Orthorhombic Fe5CoPt6 from first principles

The starting structure is a calculated one from the Alexandria database (agm006072124).

Our DFT code relaxed the cell in r2SCAN, with our DFT code's soft PAW datasets, plane waves to 500 eV, Gaussian smearing of 0.1 eV. A copy was also relaxed with PBEsol (our DFT code) and the machine-learned potential PET-OMat-S.

Computing times, on virtual CPUs of a shared AMD EPYC server
Method | k-points | One run
r2SCAN (our DFT code) | 9×9×9 | 4.6 min on 8 CPUs
r2SCAN (VASP) | 9×9×9 | not given
PBEsol (our DFT code) | 9×9×9 | 3.2 min on 2 CPUs
PET-OMat-S | n/a | under 1 s on 1 CPU
PBEsol+DMFT (w2dynamics) | 10×10×10 | not given
One run is the wall time to compute the 12-atom cell from scratch, at fixed geometry with those k-points, plus any analysis of its bands, orbitals and charges, which differs between methods. DMFT's k-points and times are for primitive cells, which can have fewer atoms, and one run covers its bands and all the iterations of its loop.

r2SCAN tends to overstate a metal's moments. The density of states is a broadened average over interpolated bands, and can be 20% or more from the value at the Fermi level itself. Bulk Fe5CoPt6 was computed with parallel spins. At its relaxed geometry under PBEsol, the lower of two antiparallel starts ends within 15 meV per magnetic atom, so the true order is left open.

Property | r2SCAN | PBEsol | PET-OMat-S
Formation energy (eV/atom) | −0.327 | −0.186 | −0.219
Spin moment per atom (μB) | 1.69 | 1.53 | n/a
Volume per atom (Å³) | 13.83 | 13.35 | 13.91
Bulk modulus (GPa) | n/a | n/a | 190
Density of states within 0.4 eV of E_F (states/eV per atom) | 0.56 | 0.81 | n/a

It has no band gap in r2SCAN, and the states at the Fermi level are mainly Fe d and Pt d. Dynamical mean-field theory (PBEsol+DMFT in w2dynamics; U = 7.3 eV and J = 0.88 eV on Co d; U = 6.6 eV and J = 0.82 eV on Fe d) describes the paramagnet at 600 K. Such results depend on U and J. The paramagnet is a bad metal, in which d electrons of Fe scatter too strongly to form quasiparticles, so it has no mass enhancement. It has unscreened d moments of up to 2.7 μB.

At 0 K, PET-OMat-S finds no imaginary vibration in a supercell of 24 atoms.

The crystal is orthorhombic (Immm). Its primitive cell in POSCAR format:
Fe5CoPt6
1.0
3.8412 0 0
-1.9206 3.7251 5.7976
1.9206 -3.7251 5.7976
Fe Co Pt
5 1 6
Direct
0 0 0
0 0.3358 0.3358
0 0.6642 0.6642
0.5 0.1626 0.1626
0.5 0.8374 0.8374
0.5 0.5 0.5
0.2464 0.7464 0.2536
0.7536 0.2536 0.7464
0.2515 0.4182 0.9153
0.7485 0.5818 0.0847
0.7485 0.9153 0.4182
0.2515 0.0847 0.5818